Relaxed structures from a DFT study of Se on N's site in Si2ON2 (Cmc21)

They can include metastable forms and reference structures, such as a clean host or a free molecule. Learned potentials proposed many of the starting structures, and made any amorphous part.

A periodic cell (N31O16SeSi32, charge +1), relaxed in r2SCAN:
80
Lattice="8.8846 -5.5009 0 -8.8846 -5.5009 0 0 -5.5009 -9.712" pbc="T T T"
Si -2.818 -12.953 -9.678
Si -1.567 -10.19 -9.7
Si 7.339 -10.203 -9.702
Si -2.848 -7.441 -9.706
O 0.036 -15.359 -9.506
O 4.473 -12.557 -9.483
O 0.001 -9.812 -9.48
O -4.39 -12.6 -9.442
N 2.581 -14.385 -9.079
N -6.934 -11.692 -9.036
N 1.972 -11.638 -9.002
N 2.521 -8.896 -8.977
N -2.443 -14.463 -8.921
N -1.887 -11.709 -8.935
N 6.934 -11.696 -8.934
N -2.509 -8.958 -8.934
Si 1.411 -6.577 -7.46
Si -5.866 -8.875 -7.435
Si -1.51 -11.866 -7.264
Si 1.627 -11.753 -7.321
Si -2.86 -9.146 -7.264
Si 2.928 -9.052 -7.307
Si 6.079 -9.117 -7.253
Si -1.639 -6.425 -7.267
O -0.11 -7.022 -7.162
O 0.08 -12.164 -7.026
O -4.456 -9.519 -7.035
O 4.488 -9.394 -7.025
Se -7.729 -9.934 -6.749
N 2.679 -12.924 -6.59
N 1.945 -10.245 -6.561
N 2.514 -7.518 -6.571
N -2.416 -13.118 -6.498
N -1.925 -10.366 -6.508
N -2.598 -7.62 -6.5
N -1.892 -4.89 -6.471
Si 1.581 -10.131 -4.883
Si -5.985 -7.379 -4.87
Si 2.865 -7.363 -4.885
Si -1.555 -10.213 -4.833
Si -2.884 -7.484 -4.811
Si 6.004 -7.435 -4.847
Si -1.655 -4.716 -4.759
O 4.437 -7.02 -4.673
O 0.009 -9.841 -4.609
Si 1.403 -4.591 -4.567
O -4.435 -7.134 -4.506
O -0.15 -4.329 -4.209
N -1.917 -11.729 -4.085
N 1.956 -11.65 -4.144
N -2.495 -8.989 -4.078
N 6.263 -8.97 -4.093
N -6.403 -8.881 -4.092
N 2.513 -8.884 -4.14
N -1.96 -6.249 -4.064
N 1.908 -6.15 -4.107
Si 2.879 -9.047 -2.467
Si -7.289 -6.311 -2.465
Si -2.844 -9.126 -2.402
Si -1.576 -6.367 -2.391
Si 7.345 -6.371 -2.416
Si 1.56 -6.309 -2.42
Si -2.891 -3.604 -2.398
Si 2.915 -3.547 -2.424
O 0.04 -12.183 -2.19
O -4.424 -9.44 -2.173
O 4.423 -9.394 -2.135
O 0.005 -6.656 -2.144
N -1.927 -10.369 -1.654
N 1.943 -10.289 -1.734
N 6.427 -7.61 -1.655
N -6.314 -7.526 -1.711
N 2.536 -7.52 -1.733
N 1.935 -4.774 -1.704
N -2.466 -7.626 -1.637
N -1.979 -4.859 -1.649
Si 2.912 -7.349 -0.082
Si -7.276 -4.652 -0.067
Si 1.571 -4.624 -0.025
Si 2.938 -1.906 -0.045

A periodic cell (N31O16SeSi32, charge -1), relaxed in r2SCAN:
80
Lattice="8.8846 -5.5009 0 -8.8846 -5.5009 0 0 -5.5009 -9.712" pbc="T T T"
Si -2.916 -12.939 -9.688
Si -7.289 -10.186 -9.66
Si -1.606 -10.179 -9.703
Si 1.546 -10.207 -9.687
Si 7.306 -10.178 -9.678
Si 2.804 -7.436 -9.651
O 0.006 -15.349 -9.461
O -4.492 -12.675 -9.453
O -0.026 -9.916 -9.454
N 2.541 -14.395 -9.006
N -2.475 -8.906 -8.981
N -2.501 -14.432 -8.923
N -2.02 -11.676 -8.948
N 1.934 -11.714 -8.937
N 6.89 -11.675 -8.917
N 2.424 -8.952 -8.913
N -6.922 -11.654 -8.849
O -4.248 -7.998 -7.499
Si -5.652 -8.787 -7.438
Si 1.492 -11.896 -7.278
Si -1.647 -11.798 -7.275
Si 5.964 -9.075 -7.26
Si -2.866 -8.96 -7.295
Si -1.539 -6.305 -7.251
Si 2.794 -9.113 -7.245
O -0.085 -12.18 -7.076
O 0.045 -6.463 -7.117
Si 1.652 -6.201 -7.086
O 4.386 -9.397 -7.043
Se -4.783 -10.629 -6.682
N 2.277 -13.209 -6.492
N -2.565 -13.052 -6.506
N 1.914 -10.405 -6.508
N -1.878 -10.254 -6.547
N 6.869 -10.318 -6.498
N 2.392 -7.651 -6.441
N -2.166 -7.628 -6.388
Si 1.535 -4.838 -4.99
Si -1.572 -10.161 -4.86
Si -6.078 -7.554 -4.862
Si 1.567 -10.269 -4.83
Si -2.853 -7.456 -4.847
Si 2.834 -7.523 -4.793
Si 5.986 -7.435 -4.822
Si -1.613 -4.694 -4.836
O -4.475 -7.241 -4.743
O 0.007 -9.922 -4.55
O -0.024 -4.446 -4.639
O 4.409 -7.237 -4.5
N 1.957 -11.772 -4.072
N -1.991 -11.667 -4.099
N -6.474 -9.049 -4.105
N 2.492 -9.045 -4.071
N -2.484 -8.944 -4.053
N 6.406 -8.93 -4.075
N 1.914 -6.271 -4.072
N -2.063 -6.162 -4.048
Si -2.908 -9.1 -2.403
Si 2.846 -9.138 -2.402
Si -7.315 -6.378 -2.401
Si 1.498 -6.37 -2.431
Si -1.65 -6.335 -2.403
Si 7.296 -6.317 -2.43
Si -2.873 -3.568 -2.411
Si 2.808 -3.647 -2.432
O -0.017 -12.132 -2.199
O -4.487 -9.43 -2.199
O 4.435 -9.375 -2.154
O -0.077 -6.666 -2.188
N 2.376 -7.636 -1.704
N 6.43 -7.578 -1.674
N -1.981 -4.826 -1.653
N 1.97 -10.391 -1.624
N -1.972 -10.327 -1.638
N -6.451 -7.641 -1.626
N -2.558 -7.584 -1.647
N 1.915 -4.886 -1.643
Si 2.848 -7.393 -0.088
O 4.411 -6.978 -0.093
Si -2.902 -1.898 -0.017

A periodic cell (N31O16SeSi32, charge -3), relaxed in r2SCAN:
80
Lattice="8.8846 -5.5009 0 -8.8846 -5.5009 0 0 -5.5009 -9.712" pbc="T T T"
Si -2.889 -12.967 -9.701
Si 2.952 -12.909 -9.674
Si -1.57 -10.213 -9.686
Si 1.593 -10.162 -9.685
Si 2.803 -7.354 -9.628
O -4.457 -12.597 -9.48
O 4.527 -12.481 -9.512
Si -7.374 -10.069 -9.529
O -0.001 -9.884 -9.434
N -2.529 -14.491 -8.977
N 7.009 -11.703 -8.97
N -2.514 -8.964 -8.951
N -6.166 -8.914 -8.954
N -1.937 -11.732 -8.937
N 2 -11.656 -8.923
N 2.477 -8.905 -8.917
N -6.982 -11.637 -8.792
Se 0.275 -14.833 -7.561
Si -1.539 -11.847 -7.266
Si 6.061 -9.154 -7.284
Si -2.951 -9.124 -7.273
Si 2.887 -9.034 -7.251
Si -1.596 -6.419 -7.279
Si 1.638 -11.763 -7.242
O 4.467 -9.361 -7.07
Si -6.124 -9.052 -7.123
O -0.121 -7.05 -7.055
Si 1.385 -6.315 -7.052
O 0.041 -11.916 -6.961
O -4.489 -9.458 -7.008
N -2.391 -13.15 -6.526
N 2.626 -12.906 -6.491
N -2.01 -10.359 -6.519
N 1.988 -10.259 -6.476
N -2.606 -7.615 -6.526
N 2.522 -7.576 -6.473
N -2.115 -4.983 -6.444
Si 1.696 -4.782 -5.29
Si -1.59 -10.191 -4.863
Si 6.115 -7.513 -4.858
Si -1.48 -4.779 -4.861
Si 1.58 -10.131 -4.814
Si -6.037 -7.392 -4.792
Si -2.913 -7.448 -4.844
Si 2.929 -7.438 -4.822
O 0.099 -4.54 -4.689
O -0.02 -9.827 -4.63
O 4.542 -7.27 -4.621
O -4.448 -7.077 -4.489
N -1.917 -11.719 -4.117
N -2.541 -8.976 -4.098
N 6.549 -8.99 -4.081
N -6.488 -8.876 -4.1
N -1.921 -6.261 -4.076
N 2.172 -6.117 -4.082
N 1.958 -11.616 -4.034
N 2.481 -8.911 -4.018
Si 1.668 -6.289 -2.467
Si 2.755 -3.517 -2.454
Si -2.953 -9.108 -2.429
Si -1.51 -6.402 -2.421
Si 7.303 -6.329 -2.434
Si -2.779 -3.628 -2.433
Si 2.916 -9.073 -2.349
O 0.079 -6.678 -2.252
Si -7.283 -6.234 -2.347
O 0.002 -12.019 -2.199
O 4.522 -9.366 -2.247
O -4.535 -9.288 -2.197
N -2.177 -10.42 -1.674
N -2.454 -7.626 -1.654
N 6.496 -7.641 -1.664
N -6.485 -7.548 -1.589
N 2.564 -7.53 -1.64
N -1.912 -4.894 -1.649
N 1.928 -4.794 -1.643
N 2.126 -10.332 -1.533
O -0.025 -9.844 -0.49
Si 7.337 -4.686 -0.056
Si -2.816 -1.932 -0.009

A periodic cell (N31O16SeSi32, charge -2, atomic moments summing to 0.5 μB), relaxed in r2SCAN:
80
Lattice="8.8846 -5.5009 0 -8.8846 -5.5009 0 0 -5.5009 -9.712" pbc="T T T"
Si -2.872 -12.978 -9.679
Si -1.575 -10.215 -9.685
Si -7.255 -10.133 -9.703
Si -2.814 -7.436 -9.703
Si 2.827 -7.37 -9.676
O -4.445 -12.627 -9.473
O 4.517 -12.505 -9.524
O -0.01 -9.868 -9.444
N 2.647 -14.401 -9.053
N 1.991 -11.644 -8.97
N -2.467 -14.488 -8.933
N -1.931 -11.733 -8.931
N 7.01 -11.709 -8.936
N -6.935 -11.61 -8.852
N -2.508 -8.965 -8.945
N 2.472 -8.892 -8.949
Si -1.536 -11.842 -7.259
Si 1.651 -11.738 -7.287
Si -2.933 -9.126 -7.274
Si 6.061 -9.14 -7.255
Si -6.104 -9.026 -7.283
Si 2.888 -8.993 -7.278
Si -1.57 -6.421 -7.245
Se 0.426 -14.746 -7.145
O -4.493 -9.426 -7.06
O 4.464 -9.35 -7.076
Si 1.493 -6.18 -7.075
O 0.055 -11.893 -6.986
O -0.04 -6.892 -7.024
N 2.67 -12.898 -6.572
N -2.392 -13.136 -6.507
N -2.016 -10.364 -6.505
N 1.995 -10.236 -6.518
N -2.558 -7.631 -6.505
N 2.554 -7.514 -6.507
N -2.063 -4.957 -6.44
Si 1.527 -4.791 -5.121
Si -1.571 -10.202 -4.855
Si 1.59 -10.134 -4.86
Si -6.045 -7.425 -4.876
Si -2.924 -7.49 -4.83
Si 6.093 -7.489 -4.844
Si 2.93 -7.407 -4.845
Si -1.57 -4.799 -4.794
O -0.002 -9.829 -4.638
O 4.53 -7.183 -4.6
O -4.474 -7.176 -4.505
O -0.014 -4.665 -4.409
N -6.523 -8.925 -4.182
N -1.891 -11.727 -4.101
N 1.948 -11.652 -4.112
N -2.518 -8.997 -4.083
N 6.467 -8.984 -4.071
N 2.515 -8.917 -4.082
N 2.095 -6.157 -4.064
N -2.024 -6.274 -4.037
Si 1.596 -6.306 -2.458
Si 2.766 -3.562 -2.505
Si -2.941 -9.128 -2.423
Si 2.918 -9.048 -2.418
Si -1.56 -6.412 -2.4
Si -7.278 -6.28 -2.432
Si 7.323 -6.343 -2.424
Si -2.804 -3.619 -2.41
O -4.53 -9.376 -2.256
O 0.022 -12.044 -2.176
O 4.499 -9.361 -2.199
O 0.025 -6.716 -2.212
N -2.092 -10.401 -1.656
N 2.075 -10.327 -1.662
N -6.432 -7.559 -1.662
N 2.543 -7.529 -1.684
N 1.892 -4.79 -1.677
N -2.484 -7.649 -1.633
N 6.496 -7.633 -1.649
N -1.942 -4.896 -1.641
O 0.02 -9.836 -0.14
Si 2.939 -7.378 -0.023
Si 7.334 -4.704 -0.027
Si 1.576 -4.643 -0.002

A periodic cell (N31O16SeSi32, atomic moments summing to 0.5 μB), relaxed in r2SCAN:
80
Lattice="8.8846 -5.5009 0 -8.8846 -5.5009 0 0 -5.5009 -9.712" pbc="T T T"
Si -2.839 -12.938 -9.674
Si 7.329 -10.176 -9.709
Si -2.817 -7.428 -9.71
O 0.027 -15.325 -9.568
O -4.414 -12.592 -9.454
O 4.499 -12.588 -9.512
O 0.04 -9.877 -9.491
N 2.599 -14.431 -9.041
N -6.966 -11.687 -9.029
N 2.022 -11.663 -8.986
N -2.388 -8.916 -8.953
N 2.511 -8.9 -8.977
N -2.461 -14.447 -8.912
N -1.895 -11.7 -8.934
N 6.926 -11.658 -8.934
Si 1.362 -6.463 -7.431
Si -1.472 -11.866 -7.269
Si 1.679 -11.815 -7.311
Si -5.841 -9.101 -7.335
Si -2.734 -9.118 -7.287
Si 2.867 -9.015 -7.301
Si -1.654 -6.393 -7.262
Si 6.032 -9.092 -7.244
O -0.14 -7.029 -7.19
O 0.11 -12.209 -7.059
O -4.278 -9.493 -7.123
O 4.437 -9.297 -7.017
Se 0.785 -4.335 -6.79
N 2.698 -13.002 -6.591
N 1.949 -10.27 -6.56
N 2.443 -7.483 -6.566
N -2.41 -13.099 -6.497
N -1.806 -10.345 -6.52
N -2.553 -7.61 -6.487
N 6.838 -10.407 -6.437
Si 1.609 -10.144 -4.878
Si -5.994 -7.425 -4.891
Si 5.99 -7.413 -4.852
Si 2.844 -7.34 -4.895
Si -1.515 -10.204 -4.834
Si -2.889 -7.493 -4.818
O 4.422 -6.993 -4.693
Si -1.709 -4.713 -4.747
O 0.045 -9.85 -4.555
Si 1.327 -4.587 -4.647
O -4.444 -7.195 -4.493
O -0.21 -4.346 -4.156
N -1.919 -11.715 -4.093
N 1.985 -11.661 -4.147
N -2.466 -8.987 -4.082
N -6.471 -8.897 -4.098
N 2.532 -8.877 -4.146
N 6.234 -8.945 -4.086
N 1.878 -6.136 -4.122
N -1.999 -6.246 -4.048
Si 2.881 -9.042 -2.465
Si -7.279 -6.31 -2.471
Si -2.856 -9.116 -2.416
Si -1.583 -6.364 -2.391
Si 7.344 -6.352 -2.425
Si 1.56 -6.311 -2.425
Si -2.89 -3.587 -2.392
Si 2.883 -3.557 -2.445
O 0.04 -12.154 -2.208
O -4.44 -9.422 -2.222
O 4.427 -9.382 -2.122
O -0.001 -6.658 -2.149
N -1.952 -10.359 -1.658
N 1.958 -10.294 -1.736
N 6.444 -7.596 -1.663
N -6.338 -7.54 -1.706
N 2.524 -7.531 -1.715
N -1.977 -4.852 -1.652
N 1.955 -4.796 -1.694
N -2.477 -7.621 -1.632
Si -7.268 -4.64 -0.06
Si 2.931 -7.41 -0.043
Si -1.533 -4.692 0
Si 1.612 -4.664 -0.017
Si 2.904 -1.902 -0.035

A periodic cell (N31O16SeSi32, charge -5), relaxed in r2SCAN:
80
Lattice="8.8846 -5.5009 0 -8.8846 -5.5009 0 0 -5.5009 -9.712" pbc="T T T"
Si -2.93 -12.963 -9.666
Si 2.938 -12.965 -9.678
Si -1.58 -10.207 -9.658
Si 1.601 -10.186 -9.677
Si -7.343 -10.111 -9.691
Si -2.805 -7.407 -9.683
Si 2.758 -7.37 -9.689
Si 7.467 -10.135 -9.649
O -4.497 -12.582 -9.458
O 4.516 -12.512 -9.526
O -0.001 -9.913 -9.435
N 1.717 -6.225 -9.068
N -2.557 -14.476 -8.956
N -6.175 -8.986 -9.037
N -1.965 -11.722 -8.909
N 1.996 -11.688 -8.942
N 7.012 -11.685 -8.935
N -2.494 -8.948 -8.921
N 2.489 -8.92 -8.942
Se 0.151 -14.856 -7.653
Si 6.064 -9.148 -7.253
Si 2.881 -8.982 -7.262
Si -1.499 -6.397 -7.251
Si -1.526 -11.853 -7.241
Si 1.678 -11.81 -7.249
Si -6.169 -9.427 -7.161
Si -2.924 -9.115 -7.237
O 4.463 -9.35 -7.065
O -0.013 -6.96 -7.082
Si 1.534 -6.041 -7.146
O 0.058 -11.933 -6.974
O -4.443 -9.46 -6.963
N 2.626 -12.988 -6.555
N -2.413 -13.127 -6.487
N -1.968 -10.358 -6.49
N 1.996 -10.254 -6.52
N -2.51 -7.621 -6.492
N 2.564 -7.502 -6.521
N -2.14 -4.987 -6.39
Si 1.526 -4.703 -5.189
Si 1.626 -10.147 -4.853
Si -6.037 -7.47 -4.88
Si 2.889 -7.372 -4.863
Si -1.551 -10.194 -4.834
Si -2.894 -7.468 -4.83
Si 6.062 -7.465 -4.827
Si -1.564 -4.753 -4.794
O 0.024 -9.846 -4.614
O 4.503 -7.133 -4.593
O -4.446 -7.15 -4.532
O -0.036 -4.433 -4.435
N -1.909 -11.711 -4.077
N 1.987 -11.653 -4.111
N -2.483 -8.975 -4.053
N 6.417 -8.967 -4.06
N -6.485 -8.889 -4.062
N 2.531 -8.903 -4.084
N -1.974 -6.253 -4.026
N 2.076 -6.133 -4.048
Si 2.801 -3.552 -2.456
Si -2.91 -9.136 -2.381
Si 2.912 -9.047 -2.405
Si -1.548 -6.39 -2.381
Si -7.238 -6.283 -2.426
Si 1.63 -6.295 -2.442
Si 7.341 -6.312 -2.389
Si -2.8 -3.592 -2.393
O 0.044 -12.064 -2.235
O -4.496 -9.378 -2.2
O 4.509 -9.307 -2.183
O 0.036 -6.66 -2.177
N 2.143 -10.35 -1.676
N -6.398 -7.568 -1.662
N 2.535 -7.537 -1.654
N -2.119 -10.415 -1.605
N -2.49 -7.619 -1.62
N 6.53 -7.627 -1.625
N -1.951 -4.879 -1.619
N 1.931 -4.799 -1.633
O 0.023 -9.747 -0.635

A periodic cell (N31O16SeSi32, charge -4, atomic moments summing to 0.5 μB), relaxed in r2SCAN:
80
Lattice="8.8846 -5.5009 0 -8.8846 -5.5009 0 0 -5.5009 -9.712" pbc="T T T"
Si -2.914 -12.961 -9.683
Si 2.953 -12.937 -9.68
Si -1.573 -10.208 -9.673
Si 1.6 -10.179 -9.678
Si 7.404 -10.152 -9.71
Si -2.804 -7.414 -9.703
Si 2.776 -7.363 -9.658
Si -7.364 -10.083 -9.607
O -4.482 -12.59 -9.471
O 4.528 -12.493 -9.522
O 0.002 -9.91 -9.429
N -2.545 -14.477 -8.963
N 7.019 -11.688 -8.955
N -6.163 -8.946 -8.998
N -1.959 -11.722 -8.924
N 2.006 -11.676 -8.933
N -2.492 -8.949 -8.938
N 2.481 -8.915 -8.929
N 1.812 -6.18 -8.931
Se 0.212 -14.904 -7.624
Si -1.53 -11.847 -7.256
Si -2.912 -9.107 -7.256
Si 6.052 -9.145 -7.266
Si 2.875 -9.005 -7.255
Si -1.534 -6.392 -7.266
Si 1.661 -11.8 -7.25
O 4.457 -9.349 -7.063
Si -6.125 -9.237 -7.147
O -0.06 -7.006 -7.064
Si 1.447 -6.159 -7.092
O 0.053 -11.952 -6.987
O -4.439 -9.438 -6.981
N -2.403 -13.133 -6.507
N 2.61 -12.983 -6.528
N -1.967 -10.352 -6.507
N 1.995 -10.27 -6.499
N -2.54 -7.607 -6.509
N 2.537 -7.533 -6.499
N -2.134 -4.975 -6.415
Si 1.595 -4.753 -5.219
Si -1.562 -10.189 -4.847
Si 1.61 -10.146 -4.833
Si -2.904 -7.458 -4.841
Si 6.084 -7.48 -4.842
Si -6.044 -7.448 -4.839
Si 2.907 -7.403 -4.845
Si -1.54 -4.762 -4.821
O 0.011 -9.838 -4.615
O 4.519 -7.18 -4.611
O -4.453 -7.13 -4.526
O 0.013 -4.487 -4.543
N -1.91 -11.711 -4.097
N 1.974 -11.645 -4.076
N -2.505 -8.973 -4.075
N 6.466 -8.972 -4.07
N -6.493 -8.894 -4.075
N 2.518 -8.913 -4.056
N 2.113 -6.131 -4.059
N -1.965 -6.252 -4.046
Si 2.776 -3.54 -2.45
Si -2.932 -9.119 -2.406
Si 2.915 -9.064 -2.378
Si -1.535 -6.393 -2.4
Si -7.261 -6.262 -2.388
Si 1.643 -6.298 -2.45
Si 7.322 -6.315 -2.41
Si -2.792 -3.604 -2.41
O 0.022 -12.039 -2.215
O -4.516 -9.334 -2.204
O 4.516 -9.337 -2.202
O 0.052 -6.673 -2.213
N -2.151 -10.414 -1.637
N 2.133 -10.345 -1.607
N -6.448 -7.564 -1.625
N -2.478 -7.619 -1.635
N 6.514 -7.629 -1.646
N 2.548 -7.537 -1.649
N -1.929 -4.881 -1.635
N 1.93 -4.803 -1.634
O -0.002 -9.774 -0.584

A periodic cell (N31O16SeSi32, charge -2, atomic moments summing to 0.5 μB), relaxed in r2SCAN:
80
Lattice="8.8846 -5.5009 0 -8.8846 -5.5009 0 0 -5.5009 -9.712" pbc="T T T"
Si -2.9 -12.959 -9.697
Si -1.625 -10.194 -9.693
Si 1.54 -10.179 -9.7
Si 7.269 -10.225 -9.682
Si -7.319 -10.172 -9.624
Si 2.811 -7.418 -9.649
O -0.038 -15.407 -9.456
O -4.477 -12.676 -9.486
O -0.041 -9.896 -9.473
N -2.541 -8.956 -8.975
N -2.52 -14.464 -8.936
N 2.431 -14.368 -8.933
N -2.005 -11.706 -8.95
N 1.946 -11.663 -8.925
N 6.861 -11.723 -8.927
N 2.427 -8.934 -8.918
N -6.928 -11.655 -8.846
O -4.385 -8.059 -7.488
Si -1.627 -11.822 -7.274
Si 1.496 -11.824 -7.265
Si 2.809 -9.118 -7.252
Si 5.976 -9.121 -7.265
Si -3.02 -9.049 -7.281
Si -5.822 -8.83 -7.292
Si -1.577 -6.386 -7.263
O -0.064 -12.203 -7.117
O 4.395 -9.452 -7.056
O 0.005 -6.612 -7.127
Si 1.607 -6.283 -7.093
Se -4.651 -10.714 -6.759
N -1.839 -10.286 -6.551
N -2.516 -13.109 -6.509
N 6.878 -10.373 -6.518
N 1.855 -10.326 -6.492
N 2.313 -13.021 -6.425
N -2.27 -7.677 -6.412
N 2.448 -7.668 -6.449
Si 1.633 -4.726 -5.141
Si -1.58 -10.179 -4.871
Si -1.547 -4.725 -4.867
Si 1.543 -10.197 -4.806
Si -2.859 -7.464 -4.847
Si 2.867 -7.479 -4.804
Si 6.028 -7.479 -4.83
Si -6.059 -7.443 -4.817
O -4.453 -7.141 -4.665
O 0.033 -4.446 -4.735
O -0.02 -9.889 -4.504
O 4.455 -7.303 -4.493
N -1.969 -11.698 -4.103
N -6.439 -8.956 -4.098
N -2.518 -8.971 -4.063
N 6.461 -8.971 -4.08
N -1.991 -6.197 -4.07
N 2.014 -6.168 -4.113
N 1.97 -11.676 -4.026
N 2.451 -8.97 -4.046
Si 1.555 -6.311 -2.475
Si -2.909 -9.111 -2.408
Si 2.838 -9.09 -2.386
Si -1.605 -6.351 -2.418
Si -7.316 -6.321 -2.372
Si 7.292 -6.343 -2.428
Si -2.864 -3.603 -2.425
Si 2.812 -3.59 -2.436
O -0.014 -12.113 -2.174
O -4.488 -9.39 -2.163
O 4.431 -9.383 -2.193
O -0.023 -6.636 -2.234
N -2.502 -7.607 -1.652
N 2.389 -7.589 -1.682
N 6.438 -7.617 -1.675
N -1.989 -4.861 -1.651
N 1.916 -4.832 -1.655
N -2.004 -10.36 -1.643
N 1.959 -10.338 -1.588
N -6.449 -7.591 -1.618
O 4.399 -7.007 -0.099
Si 2.828 -7.395 -0.032
Si -2.93 -1.951 -0.015

A periodic cell (N63O32SeSi64, charge +1), relaxed in r2SCAN:
160
Lattice="-8.8846 0 9.712 8.8846 0 9.712 -8.8846 11.0019 0" pbc="T T T"
N -6.387 7.596 0.736
Si -7.484 9.919 2.251
Si -2.837 1.903 2.44
Si -1.545 4.657 2.432
Si -5.995 7.426 2.406
O -9.014 9.504 2.527
O -4.434 7.113 2.676
Se 1.175 1.062 2.965
N -6.403 8.962 3.15
N -1.892 0.642 3.216
N -2.459 3.408 3.195
N -6.951 6.213 3.155
Si -6.017 3.611 4.826
Si -7.329 6.365 4.826
Si -6.036 9.121 4.836
Si -1.655 0.802 4.929
Si -2.892 3.582 4.854
Si -1.59 6.323 4.86
O -4.452 3.965 5.071
O -8.899 6.692 5.079
O -4.46 9.443 5.052
Si 1.418 0.903 5.159
O -0.143 1.167 5.483
N -6.376 2.092 5.573
N -2.61 2.051 5.605
N 2.485 2.127 5.637
N -1.945 4.806 5.61
N -6.962 4.851 5.566
N -6.399 7.61 5.583
N -2.53 7.566 5.599
N -10.863 10.274 5.625
N -6.97 10.345 5.628
Si -6.018 1.952 7.244
Si -7.329 4.712 7.235
Si -2.899 1.922 7.297
Si 2.898 1.963 7.313
Si -1.567 4.669 7.281
Si 1.574 4.694 7.269
Si -11.768 7.404 7.287
Si -6.018 7.446 7.256
Si -2.878 7.417 7.276
Si -10.473 10.156 7.297
Si -7.323 10.174 7.317
Si -1.57 10.164 7.277
O 4.455 1.595 7.532
O 0.009 4.346 7.516
O -8.883 4.353 7.521
O -4.454 7.101 7.516
O -4.467 1.613 7.565
O -8.894 9.85 7.553
N -6.95 0.707 7.985
N -1.975 0.669 8.038
N 1.933 0.714 8.02
N -2.486 3.424 8.038
N -6.368 3.487 7.963
N 2.524 3.474 8.038
N -10.84 6.169 8.04
N -6.966 6.219 7.999
N -1.947 6.18 8.034
N 1.926 6.21 8.017
N -11.387 8.909 8.045
N -2.501 8.927 8.032
N -6.373 8.951 8.029
Si -7.292 0.848 9.649
Si -5.988 3.658 9.615
Si -14.868 9.079 9.65
Si -1.578 0.827 9.704
Si 7.32 0.825 9.704
Si 1.566 0.86 9.704
Si -11.735 3.574 9.721
Si -2.853 3.589 9.707
Si 2.888 3.609 9.713
Si -10.46 6.323 9.71
Si -1.574 6.338 9.708
Si 1.564 6.349 9.691
Si -7.326 6.366 9.674
Si -11.744 9.072 9.715
Si -6.018 9.1 9.703
Si -2.885 9.078 9.7
O -8.865 1.156 9.917
O -0.008 1.179 9.942
O -4.424 3.958 9.936
O -8.893 6.676 9.942
O 4.463 3.91 9.972
O -0.004 6.682 9.95
O -13.316 9.421 9.95
O -4.45 9.418 9.951
N -6.305 2.118 10.342
N 2.514 2.089 10.45
N -6.936 4.854 10.42
N -6.402 7.595 10.445
N -15.848 10.3 10.381
N -6.948 10.346 10.443
N -2.509 2.07 10.463
N 6.418 2.066 10.481
N -10.802 4.81 10.472
N -1.925 4.822 10.464
N 1.948 4.846 10.451
N -11.388 7.56 10.467
N -2.517 7.569 10.464
N -10.816 10.316 10.463
N -1.981 10.333 10.464
Si -5.862 2.142 11.986
Si -2.831 1.914 12.14
Si 2.895 1.938 12.123
Si -7.3 4.742 12.098
Si -1.568 4.677 12.138
Si 1.574 4.691 12.122
Si -11.737 7.415 12.14
Si -2.917 7.397 12.132
Si -6.034 7.45 12.117
Si -1.658 10.106 12.133
Si -10.441 10.164 12.135
Si -7.303 10.2 12.12
O -4.429 1.562 12.389
O 4.468 1.589 12.384
O -8.846 4.322 12.376
O 0.005 4.359 12.387
O -4.483 7.039 12.36
O -8.868 9.853 12.379
N -6.244 3.577 12.837
N -1.932 0.671 12.894
N 1.946 0.709 12.87
N -2.498 3.428 12.891
N 2.519 3.457 12.863
N -10.818 6.166 12.893
N -7.007 6.246 12.865
N -1.962 6.181 12.89
N -11.37 8.927 12.889
N -2.619 8.919 12.899
N -6.361 8.967 12.868
Si 1.572 0.851 14.54
Si -7.342 6.355 14.548
Si -6.035 9.096 14.55
Si -1.564 0.821 14.569
Si -5.986 3.629 14.556
Si -2.847 3.571 14.572
Si -1.583 6.328 14.562
Si -11.766 9.082 14.556
Si -2.924 9.05 14.584
O 0.002 1.171 14.802
O -4.419 3.892 14.847
O -8.908 6.662 14.833
O -4.476 9.411 14.862
N -2.494 2.058 15.321
N -6.943 4.843 15.297
N -1.924 4.812 15.318
N -2.53 7.545 15.322
N -6.404 7.583 15.294
N -10.828 10.312 15.317
N -6.965 10.336 15.289
Si -2.855 1.917 16.996
Si -1.573 4.667 16.995
Si -6.019 7.432 16.961
Si -7.318 10.186 16.961
O -4.457 7.083 17.234
O -8.881 9.841 17.235
N -1.937 0.672 17.746
N -6.362 8.953 17.7
N -2.488 3.422 17.757
